Computed properties of Sn2Si5C4Ge3 (R3m)

The starting structure is that of SiC (F-43m), with 2/7 of the Si replaced by Sn and 3/7 of the C replaced by Ge in one ordered arrangement.

We optimised the atoms and lattice with plane-wave r2SCAN+rVV10 in VASP, keeping the symmetry.

Computing times, on virtual CPUs of a shared Intel Xeon server
Method | k-points | One run
r2SCAN+rVV10 (VASP) | 10×10×10 | 5.6 min on 16 CPUs
r2SCAN+rVV10 (VASP, second run) | 10×10×10 | 36 min on 4 CPUs
TM (VASP) | 10×10×10 | 5.7 min on 12 CPUs
One run is the wall time to compute the 14-atom cell from scratch, at fixed geometry with those k-points, plus any analysis of its bands, orbitals and charges, which differs between methods.

A machine-learned potential finds that this structure, once disturbed, distorts and gains at least 75 meV per atom. The formation energy's elemental references include diamond-cubic C. The density of states is a broadened average over interpolated bands, and can be 20% or more from the value at the Fermi level itself. The k-mesh alone can make changes of about 3% in the density of states, so its trend here is hardly resolved.

The crystal is trigonal, R3m (No. 160, hexagonal axes), with a = 3.196 Å, c = 78.480 Å. Its sites are C 3a (0, 0, 0.9977), 3a (0, 0, 0.1475), 3a (0, 0, 0.8457), 3a (0, 0, 0.2910); Si 3a (0, 0, 0.0206), 3a (0, 0, 0.7551), 3a (0, 0, 0.4739), 3a (0, 0, 0.1724), 3a (0, 0, 0.6165); Ge 3a (0, 0, 0.7078), 3a (0, 0, 0.4429), 3a (0, 0, 0.5850); Sn 3a (0, 0, 0.8750), 3a (0, 0, 0.3188).

Property | r2SCAN+rVV10
Formation energy (eV/atom) | 0.386
Volume per atom (Å³) | 16.53
Density of states within 0.4 eV of E_F (states/eV per atom) | 0.17

It has no band gap in r2SCAN+rVV10.

In r2SCAN+rVV10 it is unstable against its elements.